Relaxed structures: K5CuSb2

In K5CuSb2, every K atom was replaced by Na, Rb or Cs. Each began in the structure of K5CuSb2, and the atoms and the lattice relaxed within its symmetry.

K5CuSb2 (R-3m), relaxed in r2SCAN:
{"group": "R-3m", "cell": {"a": 5.941, "c": 28.099}, "sites": [["Cu", "3b", 0, 0, 0.5], ["K", "3a", 0, 0, 0], ["K", "6c", 0, 0, 0.1358], ["K", "6c", 0, 0, 0.2834], ["Sb", "6c", 0, 0, 0.4118]]}

K5CuSb2 (R-3m), relaxed in r2SCAN+D3(BJ):
{"group": "R-3m", "cell": {"a": 5.874, "c": 27.818}, "sites": [["Cu", "3b", 0, 0, 0.5], ["K", "3a", 0, 0, 0], ["K", "6c", 0, 0, 0.1364], ["K", "6c", 0, 0, 0.2833], ["Sb", "6c", 0, 0, 0.4113]]}

Na5CuSb2 (R-3m), relaxed in r2SCAN:
{"group": "R-3m", "cell": {"a": 5.282, "c": 26.311}, "sites": [["Cu", "3b", 0, 0, 0.5], ["Na", "3a", 0, 0, 0], ["Na", "6c", 0, 0, 0.1268], ["Na", "6c", 0, 0, 0.2819], ["Sb", "6c", 0, 0, 0.4067]]}

Na5CuSb2 (R-3m), relaxed in r2SCAN+D3(BJ):
{"group": "R-3m", "cell": {"a": 5.222, "c": 26.025}, "sites": [["Cu", "3b", 0, 0, 0.5], ["Na", "3a", 0, 0, 0], ["Na", "6c", 0, 0, 0.1274], ["Na", "6c", 0, 0, 0.2818], ["Sb", "6c", 0, 0, 0.4061]]}

Rb5CuSb2 (R-3m), relaxed in r2SCAN:
{"group": "R-3m", "cell": {"a": 6.199, "c": 28.852}, "sites": [["Cu", "3b", 0, 0, 0.5], ["Rb", "3a", 0, 0, 0], ["Rb", "6c", 0, 0, 0.139], ["Rb", "6c", 0, 0, 0.2838], ["Sb", "6c", 0, 0, 0.4138]]}

Rb5CuSb2 (R-3m), relaxed in r2SCAN+D3(BJ):
{"group": "R-3m", "cell": {"a": 6.132, "c": 28.578}, "sites": [["Cu", "3b", 0, 0, 0.5], ["Rb", "3a", 0, 0, 0], ["Rb", "6c", 0, 0, 0.1395], ["Rb", "6c", 0, 0, 0.2837], ["Sb", "6c", 0, 0, 0.4133]]}

Cs5CuSb2 (R-3m), relaxed in r2SCAN:
{"group": "R-3m", "cell": {"a": 6.474, "c": 29.584}, "sites": [["Cs", "3a", 0, 0, 0], ["Cs", "6c", 0, 0, 0.142], ["Cs", "6c", 0, 0, 0.2843], ["Cu", "3b", 0, 0, 0.5], ["Sb", "6c", 0, 0, 0.4158]]}

Cs5CuSb2 (R-3m), relaxed in r2SCAN+D3(BJ):
{"group": "R-3m", "cell": {"a": 6.411, "c": 29.315}, "sites": [["Cs", "3a", 0, 0, 0], ["Cs", "6c", 0, 0, 0.1421], ["Cs", "6c", 0, 0, 0.2841], ["Cu", "3b", 0, 0, 0.5], ["Sb", "6c", 0, 0, 0.4153]]}

Rb5CuSb2 (R-3m), held on the lattice of K5CuSb2, relaxed in r2SCAN:
{"group": "R-3m", "cell": {"a": 5.941, "c": 28.099}, "sites": [["Cu", "3b", 0, 0, 0.5], ["Rb", "3a", 0, 0, 0], ["Rb", "6c", 0, 0, 0.1408], ["Rb", "6c", 0, 0, 0.2839], ["Sb", "6c", 0, 0, 0.4127]]}

Rb5CuSb2 (R-3m), held on the lattice of K5CuSb2, relaxed in PBEsol:
{"group": "R-3m", "cell": {"a": 5.89, "c": 27.849}, "sites": [["Cu", "3b", 0, 0, 0.5], ["Rb", "3a", 0, 0, 0], ["Rb", "6c", 0, 0, 0.1392], ["Rb", "6c", 0, 0, 0.2834], ["Sb", "6c", 0, 0, 0.4121]]}

Rb5CuSb2 (R-3m), held on the lattice of K5CuSb2, relaxed in r2SCAN+D3(BJ):
{"group": "R-3m", "cell": {"a": 5.874, "c": 27.817}, "sites": [["Cu", "3b", 0, 0, 0.5], ["Rb", "3a", 0, 0, 0], ["Rb", "6c", 0, 0, 0.1413], ["Rb", "6c", 0, 0, 0.2838], ["Sb", "6c", 0, 0, 0.4123]]}
